Magnetic moments of Pr2Mn3Ge4 (P21/c)

The starting structure is that of Ho2Mo3Si4 (P21/c), with Ho replaced by Pr, Mo replaced by Mn, and Si replaced by Ge.

VASP relaxed the atoms and the lattice in PBE, with PBE PAW potentials (Mn_pv, Ge_d, Pr_3), a 520 eV cutoff, Gaussian smearing of 0.1 eV and 4×4×4 k-points along the computed cell's own vectors. The spins are collinear and spin–orbit coupling is left out, so no moment has an orbital part. An atom's moment is the part within a sphere round it, so the atoms' moments needn't add up to the cell's. In a test, such moments on V to Ni lay typically 0.2 to 0.4 μB from measured ordered moments. In a test, a search of spin orders like the one below ended with antiparallel spins for three in four known antiferromagnets, and with parallel ones for seven in eight ferromagnets.

Computing times, on virtual CPUs of a shared Intel Xeon server
Method | k-points | Work | Runs | Total CPU time
PBE (VASP) | 4×4×4 | 1 cell of 18 atoms, relaxed | 5 | 5.7 h
A total includes any relaxation, mostly from another method's geometry, and further runs for band edges, spin states, other properties or references, whose cells and meshes can differ.

The 4f electrons of Pr are frozen in the core, as in Pr³⁺, so no computed moment includes theirs. By Hund's rules the free ion has 3.2 μB, from spin and orbit together, and a crystal's field can lower that. The PBE formation energy is against the pure elements, each relaxed by the same method, and has no fitted corrections. In a test on known compounds, such values lay typically 0.05 eV per atom from measured enthalpies, and over 0.18 in one case of ten. It doesn't show whether the crystal is stable against other compounds.

The crystal is monoclinic (P21/c). Its 18-atom cell in JSON:
{"lattice_angstrom": [[7.1304, 0.0, -0.1774], [0.0, 7.1981, 0.0], [-2.4224, 0.0, 6.801]], "species": ["Mn", "Mn", "Mn", "Mn", "Mn", "Mn", "Ge", "Ge", "Ge", "Ge", "Ge", "Ge", "Ge", "Ge", "Pr", "Pr", "Pr", "Pr"], "fractional": [[0.5, 0.5, 0.0], [0.5, 0.0, 0.5], [0.2553, 0.8605, 0.7477], [0.7447, 0.3605, 0.7523], [0.7447, 0.1395, 0.2523], [0.2553, 0.6395, 0.2477], [0.1141, 0.5666, 0.8687], [0.8859, 0.0666, 0.6313], [0.8859, 0.4334, 0.1313], [0.1141, 0.9334, 0.3687], [0.5215, 0.1498, 0.8739], [0.4785, 0.6498, 0.6261], [0.4785, 0.8502, 0.1261], [0.5215, 0.3502, 0.3739], [0.188, 0.3233, 0.556], [0.812, 0.8233, 0.944], [0.812, 0.6767, 0.444], [0.188, 0.1767, 0.056]]}

Spin moments in μB, without the 4f electrons of Pr, in the same order of atoms:
PBE: 3.34 3.34 3.19 3.19 3.19 3.19 −0.10 −0.10 −0.10 −0.10 −0.11 −0.11 −0.11 −0.11 −0.09 −0.09 −0.09 −0.09

Net spin moment of the 18-atom cell, without the 4f electrons of Pr: PBE gives 18.24 μB
Formation energy: PBE gives −0.335 eV/atom
Volume: PBE gives 19.22 Å³ per atom

In PBE the state given has parallel spins, and no gap or one of under 0.1 eV. Its spins started with sizes of 4 μB on Mn. The crystal was first relaxed from a start with parallel spins, and two other patterns of signs were then tried at that geometry. The first state is the one given. The nearest other had antiparallel spins that don't cancel, with a net moment of 5.60 μB for this cell, and lay 13 meV per atom of Mn above it. An order that wasn't tried may lie lower. The relaxation kept the symmetry of the atoms and their starting spins. Any distortions of under 0.02 Å were then averaged out.